Relaxed structures: GeSe2

In GeSe2, one Se atom in 24 was replaced by P or I. All runs used one cell of 36 atoms, in which the atoms and the lattice relaxed.

P substituting for Se in GeSe2 (C2/m), 1 in 24, spin-polarized, relaxed in r2SCAN+D3(BJ) (our DFT code):
36
Lattice="-3.1144 -4.6012 -9.1943 3.1144 4.6012 -9.1943 6.1526 -9.155 0" pbc="T T T"
Ge 3.104 -4.605 -16.865
Ge 6.131 -9.097 -16.825
Se 4.426 -5.843 -15.324
Se 1.769 -3.396 -15.324
Ge 6.131 -9.097 -13.822
Ge 3.104 -4.605 -13.783
Se 1.726 -5.778 -12.258
Se -1.762 -3.411 -12.259
Se 4.464 -3.414 -12.256
Se 1.36 -1.158 -12.308
Se 4.774 -7.958 -12.237
Se 7.948 -5.775 -12.245
Ge 3.091 -4.592 -10.722
Ge 0.013 0.001 -10.745
Se 4.834 -10.377 -9.209
Se 1.35 -8.016 -9.198
Se 4.409 -5.805 -9.172
Se 1.748 -3.357 -9.213
Se 7.888 -3.357 -9.216
Se 4.84 -1.177 -9.196
Se 1.352 1.191 -9.194
Se -1.755 -5.759 -9.146
Ge 3.063 -4.57 -7.663
Ge 0.01 -0.018 -7.664
Se 4.793 -7.992 -6.13
Se 7.919 -5.773 -6.13
Se 1.67 -5.725 -6.13
Se 4.437 -3.399 -6.13
P -1.948 -3.224 -6.13
Se 1.371 -1.206 -6.13
Ge 3.063 -4.57 -4.596
Ge 0.01 -0.018 -4.595
Se 4.409 -5.805 -3.087
Se 1.748 -3.357 -3.046
Ge 3.091 -4.592 -1.537
Ge 0.013 0.001 -1.514

P substituting for Se in GeSe2 (C2/m), 1 in 24, spin-polarized, relaxed in rVV10 (our DFT code):
36
Lattice="-3.0303 -4.6674 -9.3507 3.0303 4.6674 -9.3507 5.9542 -9.2648 0" pbc="T T T"
Ge 3.027 -4.684 -17.156
Ge 0.025 0.032 -17.106
Se 4.381 -5.976 -15.584
Se 1.658 -3.438 -15.584
Ge 0.025 0.032 -14.062
Ge 3.027 -4.684 -14.013
Se 4.563 -8.047 -12.465
Se 1.602 -5.885 -12.466
Se 7.614 -5.843 -12.458
Se -1.649 -3.418 -12.465
Se 4.41 -3.444 -12.46
Se 1.408 -1.227 -12.486
Ge 2.993 -4.65 -10.904
Ge 0.017 -0.005 -10.925
Se 4.584 -10.51 -9.361
Se 1.38 -8.112 -9.358
Se 1.6 -3.352 -9.402
Se 7.594 -3.38 -9.353
Se 4.632 -1.217 -9.353
Se 1.382 1.249 -9.353
Se -1.623 -5.894 -9.332
Se 4.319 -5.891 -9.295
Ge 5.944 -9.251 -7.797
Ge 2.922 -4.593 -7.797
Se 4.539 -8.025 -6.234
Se 7.643 -5.888 -6.234
Se 1.454 -5.753 -6.234
Se 4.341 -3.401 -6.234
P -1.779 -3.309 -6.234
Se 1.393 -1.199 -6.234
Ge 5.944 -9.251 -4.671
Ge 2.922 -4.593 -4.671
Se 4.319 -5.891 -3.173
Se 1.6 -3.352 -3.065
Ge 2.993 -4.65 -1.564
Ge 0.017 -0.005 -1.542

P substituting for Se in GeSe2 (C2/m), 1 in 24, spin-polarized, relaxed in HSE06+D3(BJ) (our DFT code):
36
Lattice="-2.9831 -4.5391 -9.1128 2.9831 4.5391 -9.1128 5.8898 -9.0291 0" pbc="T T T"
Ge 5.883 -8.98 -16.68
Ge 2.976 -4.552 -16.718
Se 4.304 -5.78 -15.188
Se 1.64 -3.354 -15.188
Ge 5.883 -8.98 -13.696
Ge 2.976 -4.552 -13.658
Se -1.63 -3.343 -12.151
Se 1.364 -1.165 -12.188
Se 4.52 -7.845 -12.129
Se 1.597 -5.721 -12.148
Se 7.545 -5.704 -12.141
Se 4.33 -3.357 -12.147
Ge 2.958 -4.531 -10.629
Ge 0.016 -0.003 -10.643
Se 4.562 -10.243 -9.122
Se 1.347 -7.896 -9.116
Se -1.619 -5.705 -9.075
Se 4.27 -5.731 -9.08
Se 1.609 -3.295 -9.143
Se 7.503 -3.306 -9.134
Se 4.58 -1.182 -9.115
Se 1.353 1.196 -9.113
Ge 2.918 -4.496 -7.595
Ge 0.004 -0.007 -7.598
Se 4.528 -7.857 -6.075
Se 7.54 -5.711 -6.075
Se 1.51 -5.634 -6.075
Se 4.295 -3.332 -6.075
P -1.781 -3.185 -6.075
Se 1.368 -1.182 -6.075
Ge 2.918 -4.496 -4.556
Ge 0.004 -0.007 -4.553
Se 4.27 -5.731 -3.07
Se 1.609 -3.295 -3.008
Ge 2.958 -4.531 -1.521
Ge 0.016 -0.003 -1.507

P substituting for Se in GeSe2 (C2/m), 1 in 24, spin-polarized, relaxed in LDA (CP2K):
36
Lattice="-3.0121 -4.4544 -9.0846 3.0121 4.4544 -9.0846 5.946 -8.8599 0" pbc="T T T"
Ge 3.003 -4.452 -16.671
Ge 5.918 -8.767 -16.615
Se 4.318 -5.71 -15.141
Se 1.67 -3.247 -15.141
Ge 5.918 -8.767 -13.667
Ge 3.003 -4.452 -13.611
Se 1.369 -1.131 -12.189
Se 4.552 -7.668 -12.068
Se 1.614 -5.611 -12.108
Se 7.632 -5.636 -12.09
Se -1.642 -3.282 -12.118
Se 4.367 -3.266 -12.107
Ge 2.994 -4.442 -10.591
Ge 0.019 -0.006 -10.618
Se 4.62 -10.091 -9.107
Se 1.355 -7.72 -9.09
Se 4.316 -5.66 -9.067
Se 1.643 -3.224 -9.095
Se 7.564 -3.214 -9.129
Se 4.626 -1.157 -9.09
Se 1.37 1.173 -9.079
Se -1.643 -5.586 -9.009
Ge 2.965 -4.437 -7.569
Ge 0.012 -0.036 -7.577
Se 4.59 -7.712 -6.056
Se 1.559 -5.587 -6.056
Se 7.625 -5.625 -6.056
Se 4.349 -3.276 -6.056
P -1.921 -2.999 -6.056
Se 1.37 -1.225 -6.056
Ge 2.965 -4.437 -4.543
Ge 0.012 -0.036 -4.535
Se 4.316 -5.66 -3.046
Se 1.643 -3.224 -3.018
Ge 2.994 -4.442 -1.521
Ge 0.019 -0.006 -1.495

I substituting for Se in GeSe2 (C2/m), 1 in 24, spin-polarized, relaxed in r2SCAN+D3(BJ) (our DFT code):
36
Lattice="-3.1234 -4.6464 -9.2365 3.1234 4.6464 -9.2365 6.1625 -9.234 0" pbc="T T T"
Ge 6.048 -9.342 -17.013
Ge 3.09 -4.603 -16.938
Se 4.419 -5.821 -15.394
Se 1.762 -3.384 -15.394
Ge 3.09 -4.603 -13.851
Ge 6.048 -9.342 -13.775
Se 7.95 -5.787 -12.361
Se 4.761 -8.047 -12.259
Se 1.731 -5.802 -12.321
Se -1.764 -3.423 -12.297
Se 4.439 -3.411 -12.308
Se 1.297 -1.282 -12.256
Ge 3.081 -4.611 -10.775
Ge 6.151 -9.237 -10.747
Se -1.826 -5.928 -9.296
Se 7.884 -3.4 -9.293
Se 1.359 1.224 -9.255
Se 4.827 -10.434 -9.19
Se 1.316 -8.058 -9.243
Se 4.42 -5.83 -9.241
Se 1.746 -3.401 -9.232
Se 4.854 -1.155 -9.23
Ge 3.091 -4.616 -7.697
Ge 0.031 0.037 -7.696
Se 4.855 -7.983 -6.158
Se 1.759 -5.834 -6.158
Se 7.833 -5.835 -6.158
Se 4.435 -3.41 -6.158
I -1.527 -3.33 -6.158
Se 1.406 -1.142 -6.158
Ge 3.091 -4.616 -4.618
Ge 0.031 0.037 -4.619
Se 4.42 -5.83 -3.074
Se 1.746 -3.401 -3.084
Ge 6.151 -9.237 -1.568
Ge 3.081 -4.611 -1.54

I substituting for Se in GeSe2 (C2/m), 1 in 24, spin-polarized, relaxed in rVV10 (our DFT code):
36
Lattice="-3.0563 -4.6658 -9.3914 3.0563 4.6658 -9.3914 6.0502 -9.286 0" pbc="T T T"
Ge 5.913 -9.425 -17.294
Ge 3.043 -4.627 -17.222
Se 4.415 -5.876 -15.652
Se 1.668 -3.379 -15.652
Ge 3.043 -4.627 -14.083
Ge 5.913 -9.425 -14.011
Se 7.739 -5.869 -12.571
Se 4.613 -8.066 -12.468
Se 1.644 -5.865 -12.531
Se -1.663 -3.398 -12.507
Se 4.432 -3.4 -12.515
Se 1.349 -1.309 -12.46
Ge 3.031 -4.635 -10.958
Ge 6.04 -9.288 -10.928
Se -1.707 -5.975 -9.453
Se 1.376 -8.066 -9.398
Se 4.403 -5.888 -9.391
Se 1.652 -3.382 -9.398
Se 7.669 -3.4 -9.446
Se 4.701 -1.199 -9.382
Se 1.393 1.268 -9.407
Se 4.683 -10.535 -9.342
Ge 3.033 -4.628 -7.828
Ge 0.031 0.036 -7.827
Se 4.698 -8.001 -6.261
Se 7.583 -5.951 -6.261
Se 1.663 -5.882 -6.261
Se 4.416 -3.385 -6.261
I -1.466 -3.303 -6.261
Se 1.455 -1.169 -6.261
Ge 3.033 -4.628 -4.694
Ge 0.031 0.036 -4.695
Se 4.403 -5.888 -3.131
Se 1.652 -3.382 -3.124
Ge 6.04 -9.288 -1.594
Ge 3.031 -4.635 -1.564

I substituting for Se in GeSe2 (C2/m), 1 in 24, spin-polarized, relaxed in HSE06+D3(BJ) (our DFT code):
36
Lattice="-2.9864 -4.6057 -9.1558 2.9864 4.6057 -9.1558 5.9117 -9.1663 0" pbc="T T T"
Ge 5.807 -9.256 -16.853
Ge 2.952 -4.579 -16.79
Se 4.278 -5.793 -15.26
Se 1.629 -3.361 -15.26
Ge 5.807 -9.256 -13.666
Ge 2.952 -4.579 -13.729
Se 7.583 -5.749 -12.252
Se 1.594 -5.776 -12.215
Se -1.623 -3.367 -12.186
Se 4.3 -3.394 -12.199
Se 1.319 -1.251 -12.153
Se 4.515 -7.974 -12.147
Ge 5.912 -9.156 -10.66
Ge 2.943 -4.59 -10.68
Se 1.314 -8 -9.165
Se -1.667 -5.857 -9.211
Se 4.29 -5.799 -9.163
Se 7.502 -3.368 -9.217
Se 1.363 1.239 -9.178
Se 4.597 -10.354 -9.111
Se 1.605 -3.394 -9.146
Se 4.581 -1.17 -9.149
Ge 2.956 -4.6 -7.63
Ge 0.046 0.048 -7.632
Se 4.611 -7.922 -6.104
Se 1.634 -5.826 -6.104
Se 7.451 -5.807 -6.104
Se 4.293 -3.393 -6.104
I -1.395 -3.265 -6.104
Se 1.423 -1.12 -6.104
Ge 2.956 -4.6 -4.577
Ge 0.046 0.048 -4.576
Se 1.605 -3.394 -3.061
Se 4.29 -5.799 -3.044
Ge 5.912 -9.156 -1.548
Ge 2.943 -4.59 -1.528

I substituting for Se in GeSe2 (C2/m), 1 in 24, spin-polarized, relaxed in LDA (CP2K) (doubtful):
36
Lattice="-3.0417 -4.5001 -9.1204 3.0417 4.5001 -9.1204 5.9819 -8.9302 0" pbc="T T T"
Ge 5.873 -9.055 -16.798
Ge 2.996 -4.47 -16.726
Se 4.319 -5.696 -15.201
Se 1.663 -3.251 -15.201
Ge 2.996 -4.47 -13.676
Ge 5.873 -9.055 -13.603
Se 1.627 -5.66 -12.165
Se 7.691 -5.611 -12.216
Se 4.358 -3.284 -12.157
Se 4.595 -7.744 -12.113
Se -1.661 -3.262 -12.145
Se 1.317 -1.275 -12.095
Ge 5.986 -8.921 -10.609
Ge 2.985 -4.468 -10.641
Se -1.725 -5.775 -9.186
Se 7.637 -3.244 -9.168
Se 4.649 -10.111 -9.064
Se 1.316 -7.785 -9.124
Se 4.324 -5.676 -9.116
Se 1.638 -3.247 -9.132
Se 4.669 -1.16 -9.116
Se 1.381 1.238 -9.136
Ge 2.979 -4.458 -7.601
Ge 0.041 0.057 -7.6
Se 4.691 -7.645 -6.08
Se 1.637 -5.668 -6.08
Se 7.568 -5.699 -6.08
Se 4.337 -3.263 -6.08
I -1.462 -3.163 -6.08
Se 1.405 -1.14 -6.08
Ge 2.979 -4.458 -4.559
Ge 0.041 0.057 -4.56
Se 4.324 -5.676 -3.045
Se 1.638 -3.247 -3.029
Ge 5.986 -8.921 -1.552
Ge 2.985 -4.468 -1.519
